Trigonal MgBeZn2Te4 from first principles

The starting structure is that of ZnTe (P6_3mc), with 1/4 of the Zn replaced by Be and 1/4 of the Zn replaced by Mg in one ordered arrangement.

How was it computed?
VASP relaxed the cell in PBEsol, with PBE PAW potentials (Be, Mg, Zn, Te), a 450 eV cutoff, Gaussian smearing of 0.02 eV. A copy was also relaxed with the hybrid HSE06 (VASP) and the machine-learned potential PET-MAD-S 1.6.

Computing times, on virtual CPUs of a shared Intel Xeon server
Method | k-points | One run
PBEsol (VASP) | 7×7×2 | 46 s on 1 CPU
HLE17 (VASP) | 7×7×2 | 4.1 min on 1 CPU
r2SCAN (VASP) | 7×7×2 | 5.1 min on 1 CPU
r2SCAN0 (VASP) | 4×4×1 | 3.6 min on 2 CPUs
HSE06 (VASP) | 4×4×1 | 2.5 min on 2 CPUs
PET-MAD-S 1.6 | n/a | under 1 s on 1 CPU
One run is the wall time to compute the 8-atom cell from scratch, at fixed geometry with those k-points, plus any analysis of its bands, orbitals and charges, which differs between methods. Semilocal runs correct the energies, forces and stresses of r2SCAN0 (VASP) and HSE06 (VASP) for a coarse k-mesh, and a single run's time leaves them out.

Spin-orbit coupling is left out of the properties listed below, though the crystal holds Te. The HSE06 k-mesh is coarse, which can put its gap about 0.05 eV off.

Where are the atoms?
data_MgBeZn2Te4
_symmetry_space_group_name_H-M 'P3m1'
_symmetry_Int_Tables_number 156
_cell_length_a 4.249
_cell_length_b 4.249
_cell_length_c 14.192
_cell_angle_alpha 90
_cell_angle_beta 90
_cell_angle_gamma 120
loop_
_atom_site_label
_atom_site_fract_x
_atom_site_fract_y
_atom_site_fract_z
Be1 0.6667 0.3333 0.2578
Mg1 0.3333 0.6667 0.0095
Zn1 0.3333 0.6667 0.495
Zn2 0.6667 0.3333 0.7436
Te1 0.3333 0.6667 0.2066
Te2 0.6667 0.3333 0.4299
Te3 0.3333 0.6667 0.6797
Te4 0.6667 0.3333 0.928

What does the calculation predict?
Property | PBEsol | HSE06 | PET-MAD-S 1.6
Band gap (eV) | 1.64 | 2.59 | n/a
Formation energy (eV/atom) | −0.443 | −0.638 | −0.642
Volume per atom (Å³) | 27.74 | 28.41 | 28.30
Mean static permittivity | 9.7 | n/a | n/a

In PBEsol the gap is direct; the valence edge is mainly Te p; the conduction edge is mainly Te s and Zn s. r2SCAN0 typically makes a semiconductor's gap 0.7 eV too wide. The hybrid r2SCAN0 in the program VASP disagrees on the band gap, giving 3.60 eV.

What is known of its stability?
At 0 K, PBEsol finds no imaginary vibration at the zone centre.